Relaxed structures: CoNi

Films of CoNi with (001) faces were cut to different thicknesses. Each has the bulk's composition, and bare surfaces. Indices refer to the conventional cell of the ordered crystal (Pmmn). On the hexagonal axes of the simpler crystal in which Co and Ni aren't told apart, (001) is of the type {10-10}. The in-plane lattice was held at the bulk's, and all atoms relaxed.

CoNi (Pmmn), spin-polarized, relaxed in PBEsol (Quantum ESPRESSO):
{"group": "Pmmn", "origin": 2, "cell": {"a": 2.453, "b": 3.963, "c": 4.273}, "sites": [["Co", "2a", 0.25, 0.25, 0.5848], ["Ni", "2b", 0.25, 0.75, 0.917]]}

The (001) surface of CoNi (Pmmn), 4.3 Å film, spin-polarized, relaxed in PBEsol (Quantum ESPRESSO):
4
Lattice="2.4535 0 0 0 3.9626 0 0 0 16.5492" pbc="T T F"
Co 1.227 1.981 6.655
Ni 1.227 0 7.815
Ni 0 1.981 8.734
Co 0 0 9.895

The (001) surface of CoNi (Pmmn), 8.5 Å film, spin-polarized, relaxed in PBEsol (Quantum ESPRESSO):
8
Lattice="2.4535 0 0 0 3.9626 0 0 0 20.8218" pbc="T T F"
Co 1.227 1.981 6.612
Ni 1.227 0 7.845
Ni 0 1.981 8.658
Co 0 0 10.019
Co 1.227 1.981 10.803
Ni 1.227 0 12.164
Ni 0 1.981 12.977
Co 0 0 14.209

The (001) surface of CoNi (Pmmn), 12.8 Å film, spin-polarized, relaxed in PBEsol (Quantum ESPRESSO):
12
Lattice="2.4535 0 0 0 3.9626 0 0 0 25.0944" pbc="T T F"
Co 1.227 1.981 6.608
Ni 1.227 0 7.844
Ni 0 1.981 8.651
Co 0 0 10.022
Co 1.227 1.981 10.78
Ni 1.227 0 12.185
Ni 0 1.981 12.91
Co 0 0 14.314
Co 1.227 1.981 15.072
Ni 1.227 0 16.444
Ni 0 1.981 17.251
Co 0 0 18.487

The (001) surface of CoNi (Pmmn), 17.1 Å film, spin-polarized, relaxed in PBEsol (Quantum ESPRESSO):
16
Lattice="2.4535 0 0 0 3.9626 0 0 0 29.3671" pbc="T T F"
Co 1.227 1.981 6.607
Ni 1.227 0 7.845
Ni 0 1.981 8.649
Co 0 0 10.022
Co 1.227 1.981 10.777
Ni 1.227 0 12.184
Ni 0 1.981 12.902
Co 0 0 14.319
Co 1.227 1.981 15.048
Ni 1.227 0 16.465
Ni 0 1.981 17.183
Co 0 0 18.591
Co 1.227 1.981 19.345
Ni 1.227 0 20.718
Ni 0 1.981 21.522
Co 0 0 22.76
